Crystal record: GeMn4O7 (P63)

The starting structure is that of Mn4SiO7 (P63), with Si replaced by Ge.

VASP relaxed the atoms and the lattice in PBE+U, with PBE PAW potentials (O, Mn_pv, Ge_d), a 520 eV cutoff, Gaussian smearing of 0.05 eV, U = 3.9 eV on Mn d and 3×3×5 k-points along the computed cell's own vectors. r2SCAN was run once at that geometry, with no U, from the same starting spins. The spins are collinear and spin–orbit coupling is left out, so no moment has an orbital part. An atom's moment is the part within a sphere round it, so the atoms' moments needn't add up to the cell's. In a test, such moments on V to Ni lay typically 0.2 to 0.4 μB from measured ordered moments. In a test, a search of spin orders like the one below ended with antiparallel spins for three in four known antiferromagnets, and with parallel ones for seven in eight ferromagnets.

Computing times, on virtual CPUs of a shared Intel Xeon server
Method | k-points | Work | Runs | Total CPU time
PBE+U (VASP) | 3×3×5 | 1 cell of 24 atoms, relaxed | 6 | 2 h
r2SCAN (VASP) | 3×3×5 | 1 cell of 24 atoms, fixed geometry | 1 | 54 min
A total includes any relaxation, mostly from another method's geometry, and further runs for band edges, spin states, other properties or references, whose cells and meshes can differ.

The PBE+U formation energy is against the pure elements, each relaxed by the same method but with no U on Mn. It includes the fitted corrections of Wang et al. (2021) that the Materials Project uses: −0.687 eV for each O and −1.668 eV for each Mn. In a test on known compounds, such values lay typically 0.05 eV per atom from measured enthalpies, and over 0.18 in one case of ten. It doesn't show whether the crystal is stable against other compounds.

Property | Method and value
Net spin moment of the 24-atom cell | PBE+U gives 0.00 μB, r2SCAN gives 0.00 μB
Formation energy | PBE+U gives −2.037 eV/atom
Volume | PBE+U gives 12.12 Å³ per atom

In PBE+U the state given has antiparallel spins that cancel, and a gap at the computed k-points. Its spins started with sizes of 5 μB on Mn. The crystal was first relaxed from a start with parallel spins, and two other patterns of signs were then tried at that geometry. The lower lay 38 meV per atom of Mn below the first state, so it was relaxed in its turn and is the one given. The first had parallel spins, with a net moment of 36.00 μB for this cell. An order that wasn't tried may lie lower. The relaxation kept the symmetry of the atoms and their starting spins. Any distortions of under 0.02 Å were then averaged out.

The crystal is hexagonal (P63). Its 24-atom cell in fractional coordinates:
a, b, c = 8.183, 8.183, 5.017 Å; α, β, γ = 90°, 90°, 120°
O 0.6667 0.3333 0.204
O 0.3333 0.6667 0.704
O 0.1525 0.9493 0.7404
O 0.9493 0.7968 0.2404
O 0.2032 0.1525 0.2404
O 0.7968 0.8475 0.7404
O 0.0507 0.2032 0.7404
O 0.8475 0.0507 0.2404
O 0.3765 0.8806 0.2146
O 0.8806 0.5041 0.7146
O 0.4959 0.3765 0.7146
O 0.5041 0.6235 0.2146
O 0.6235 0.1194 0.7146
O 0.1194 0.4959 0.2146
Mn 0 0 0.4907
Mn 0.7099 0.5952 0.9924
Mn 0.4048 0.1147 0.9924
Mn 0.8853 0.2901 0.9924
Mn 0 0 0.9907
Mn 0.1147 0.7099 0.4924
Mn 0.5952 0.8853 0.4924
Mn 0.2901 0.4048 0.4924
Ge 0.3333 0.6667 0.0551
Ge 0.6667 0.3333 0.5551

Spin moments in μB, in the same order of atoms:
PBE+U: 0.04 −0.04 0.00 0.00 0.00 0.00 0.00 0.00 −0.01 0.01 0.01 −0.01 0.01 −0.01 3.29 4.59 4.59 4.59 −3.29 −4.59 −4.59 −4.59 0.00 0.00
r2SCAN: 0.06 −0.06 0.00 0.00 0.00 0.00 0.00 0.00 −0.02 0.02 0.02 −0.02 0.02 −0.02 3.10 4.49 4.49 4.49 −3.10 −4.49 −4.49 −4.49 0.00 0.00